Relaxed structures: La2Pt3Pd3

Biaxial strain was applied to La2Pt3Pd3 in the (100) plane. Positive strain is tensile. The atoms and the rest of the lattice relaxed, so that the only stress is the imposed one.

La2Pt3Pd3 (P-4m2), -2% biaxial strain in the (100) plane, relaxed in LDA (VASP):
{"group": "Pmm2", "cell": {"a": 4.058, "b": 4.242, "c": 8.068}, "sites": [["La", "1a", 0, 0, 0.0004], ["La", "1a", 0, 0, 0.4995], ["Pd", "1b", 0, 0.5, 0.7496], ["Pd", "1c", 0.5, 0, 0.2511], ["Pd", "1d", 0.5, 0.5, 0.5001], ["Pt", "1b", 0, 0.5, 0.2503], ["Pt", "1c", 0.5, 0, 0.749], ["Pt", "1d", 0.5, 0.5, 0]]}

La2Pt3Pd3 (P-4m2), -1% biaxial strain in the (100) plane, relaxed in LDA (VASP):
{"group": "Pmm2", "cell": {"a": 4.099, "b": 4.191, "c": 8.15}, "sites": [["La", "1a", 0, 0, 0.0002], ["La", "1a", 0, 0, 0.4998], ["Pd", "1b", 0, 0.5, 0.7495], ["Pd", "1c", 0.5, 0, 0.2509], ["Pd", "1d", 0.5, 0.5, 0.5], ["Pt", "1b", 0, 0.5, 0.2504], ["Pt", "1c", 0.5, 0, 0.7492], ["Pt", "1d", 0.5, 0.5, 0]]}

La2Pt3Pd3 (P-4m2), +1% biaxial strain in the (100) plane, relaxed in LDA (VASP):
{"group": "Pmm2", "cell": {"a": 4.089, "b": 4.182, "c": 8.315}, "sites": [["La", "1a", 0, 0, 0.0002], ["La", "1a", 0, 0, 0.4998], ["Pd", "1b", 0, 0.5, 0.7496], ["Pd", "1c", 0.5, 0, 0.2509], ["Pd", "1d", 0.5, 0.5, 0.5], ["Pt", "1b", 0, 0.5, 0.2504], ["Pt", "1c", 0.5, 0, 0.7491], ["Pt", "1d", 0.5, 0.5, 0.0001]]}

La2Pt3Pd3 (P-4m2), +2% biaxial strain in the (100) plane, relaxed in LDA (VASP):
{"group": "Pmm2", "cell": {"a": 4.04, "b": 4.224, "c": 8.397}, "sites": [["La", "1a", 0, 0, 0.0003], ["La", "1a", 0, 0, 0.4996], ["Pd", "1b", 0, 0.5, 0.7499], ["Pd", "1c", 0.5, 0, 0.2511], ["Pd", "1d", 0.5, 0.5, 0.4999], ["Pt", "1b", 0, 0.5, 0.2502], ["Pt", "1c", 0.5, 0, 0.7488], ["Pt", "1d", 0.5, 0.5, 0.0002]]}

La2Pt3Pd3 (P-4m2), +2% biaxial strain in the (100) plane, other dimensions held, relaxed in LDA (VASP):
{"group": "Pmm2", "cell": {"a": 4.141, "b": 4.224, "c": 8.397}, "sites": [["La", "1a", 0, 0, 0.0001], ["La", "1a", 0, 0, 0.4998], ["Pd", "1b", 0, 0.5, 0.7499], ["Pd", "1c", 0.5, 0, 0.2506], ["Pd", "1d", 0.5, 0.5, 0.4999], ["Pt", "1b", 0, 0.5, 0.2501], ["Pt", "1c", 0.5, 0, 0.7493], ["Pt", "1d", 0.5, 0.5, 0.0002]]}
